Relaxed structures: SrGe2

In SrGe2, every Sr atom was replaced by Na, Ca or Ba. Each began in the structure of SrGe2, and the atoms and the lattice relaxed within its symmetry.

SrGe2 (P-3m1), relaxed in PBEsol (VASP):
{"group": "P-3m1", "cell": {"a": 4.111, "c": 5.071}, "sites": [["Ge", "2d", "1/3", "2/3", 0.4037], ["Sr", "1a", 0, 0, 0]]}

SrGe2 (P-3m1), relaxed in LDA (GPAW):
{"group": "P-3m1", "cell": {"a": 4.075, "c": 4.998}, "sites": [["Ge", "2d", "1/3", "2/3", 0.403], ["Sr", "1a", 0, 0, 0]]}

SrGe2 (P-3m1), relaxed in r2SCAN+D3(BJ) (VASP):
{"group": "P-3m1", "cell": {"a": 4.107, "c": 5.131}, "sites": [["Ge", "2d", "1/3", "2/3", 0.404], ["Sr", "1a", 0, 0, 0]]}

NaGe2 (P-3m1), relaxed in PBEsol (VASP):
{"group": "P-3m1", "cell": {"a": 4.005, "c": 5.027}, "sites": [["Ge", "2d", "1/3", "2/3", 0.4131], ["Na", "1a", 0, 0, 0]]}

NaGe2 (P-3m1), relaxed in LDA (GPAW):
{"group": "P-3m1", "cell": {"a": 3.969, "c": 4.905}, "sites": [["Ge", "2d", "1/3", "2/3", 0.4103], ["Na", "1a", 0, 0, 0]]}

NaGe2 (P-3m1), relaxed in r2SCAN+D3(BJ) (VASP):
{"group": "P-3m1", "cell": {"a": 3.997, "c": 4.941}, "sites": [["Ge", "2d", "1/3", "2/3", 0.413], ["Na", "1a", 0, 0, 0]]}

CaGe2 (P-3m1), relaxed in PBEsol (VASP):
{"group": "P-3m1", "cell": {"a": 4.006, "c": 4.863}, "sites": [["Ca", "1a", 0, 0, 0], ["Ge", "2d", "1/3", "2/3", 0.3942]]}

CaGe2 (P-3m1), relaxed in LDA (GPAW):
{"group": "P-3m1", "cell": {"a": 3.973, "c": 4.775}, "sites": [["Ca", "1a", 0, 0, 0], ["Ge", "2d", "1/3", "2/3", 0.3927]]}

CaGe2 (P-3m1), relaxed in r2SCAN+D3(BJ) (VASP):
{"group": "P-3m1", "cell": {"a": 3.996, "c": 4.915}, "sites": [["Ca", "1a", 0, 0, 0], ["Ge", "2d", "1/3", "2/3", 0.395]]}

BaGe2 (P-3m1), relaxed in PBEsol (VASP):
{"group": "P-3m1", "cell": {"a": 4.217, "c": 5.239}, "sites": [["Ba", "1a", 0, 0, 0], ["Ge", "2d", "1/3", "2/3", 0.4132]]}

BaGe2 (P-3m1), relaxed in LDA (GPAW):
{"group": "P-3m1", "cell": {"a": 4.191, "c": 5.191}, "sites": [["Ba", "1a", 0, 0, 0], ["Ge", "2d", "1/3", "2/3", 0.414]]}

BaGe2 (P-3m1), relaxed in r2SCAN+D3(BJ) (VASP):
{"group": "P-3m1", "cell": {"a": 4.22, "c": 5.338}, "sites": [["Ba", "1a", 0, 0, 0], ["Ge", "2d", "1/3", "2/3", 0.413]]}

NaGe2 (P-3m1), held on the lattice of SrGe2, relaxed in PBEsol (VASP):
{"group": "P-3m1", "cell": {"a": 4.117, "c": 5.05}, "sites": [["Ge", "2d", "1/3", "2/3", 0.4162], ["Na", "1a", 0, 0, 0]]}

NaGe2 (P-3m1), held on the lattice of SrGe2, relaxed in LDA (GPAW):
{"group": "P-3m1", "cell": {"a": 4.079, "c": 4.983}, "sites": [["Ge", "2d", "1/3", "2/3", 0.4147], ["Na", "1a", 0, 0, 0]]}

NaGe2 (P-3m1), held on the lattice of SrGe2, relaxed in r2SCAN+D3(BJ) (VASP):
{"group": "P-3m1", "cell": {"a": 4.115, "c": 5.105}, "sites": [["Ge", "2d", "1/3", "2/3", 0.4177], ["Na", "1a", 0, 0, 0]]}
